Crystal record: Mg2Co3Fe3C2 (P-4m2)

Mg2Co3Fe3C2 was derived from Mg2Co3Ni3C2 (Pmmm; itself made from MgCNi3 by substitution) by rearranging the Co and Ni atoms into a pattern of space group P-4m2, then replacing Ni by Pt, then replacing Pt by Fe.

We optimised the atoms and lattice with plane-wave r2SCAN in VASP, keeping the symmetry. We then ran LAK (VASP) on the result. For comparison we relaxed it with PBEsol (VASP) and the machine-learned potential MACE-MPA-0.

Computing times, on virtual CPUs of a shared Intel Xeon server
Method | k-points | One run
r2SCAN (VASP) | 8×8×4 | 5.2 min on 8 CPUs
PBEsol (VASP) | 8×8×4 | 1.8 min on 8 CPUs
LAK (VASP) | 8×8×4 | 16 min on 4 CPUs
MACE-MPA-0 | n/a | under 1 s on 1 CPU
One run is the wall time to compute the 10-atom cell from scratch, at fixed geometry with those k-points, plus any analysis of its bands, orbitals and charges, which differs between methods.

r2SCAN tends to overstate a metal's moments. The formation energy's elemental references include diamond-cubic C. The density of states is a broadened average over interpolated bands, and can be 20% or more from the value at the Fermi level itself. The spins were started parallel, and another order may lie lower.

The crystal is tetragonal, P-4m2 (No. 115), with a = 3.839 Å, c = 7.664 Å. Its sites are C 2f (1/2, 1/2, 0.251); Mg 1d (0, 0, 1/2), 1a (0, 0, 0); Co 1c (1/2, 1/2, 1/2), 2g (1/2, 0, 0.253); Fe 2g (0, 1/2, 0.254), 1b (1/2, 1/2, 0).

Property | r2SCAN | PBEsol | MACE-MPA-0 | LAK
Formation energy (eV/atom) | 0.075 | −0.067 | −0.038 | n/a
Spin moment per atom (μB) | 1.04 | 0.51 | n/a | 1.14
Volume per atom (Å³) | 11.29 | 10.58 | 11.05 | n/a
Bulk modulus (GPa) | n/a | n/a | 166 | n/a
Density of states at E_F (states/eV per atom) | 0.61 | 0.79 | n/a | 0.63

It has no band gap in r2SCAN, and the states at the Fermi level are mainly Fe d and Co d.

At 0 K, MACE-MPA-0 finds no imaginary vibration in a supercell of 40 atoms. In r2SCAN it is unstable against its elements.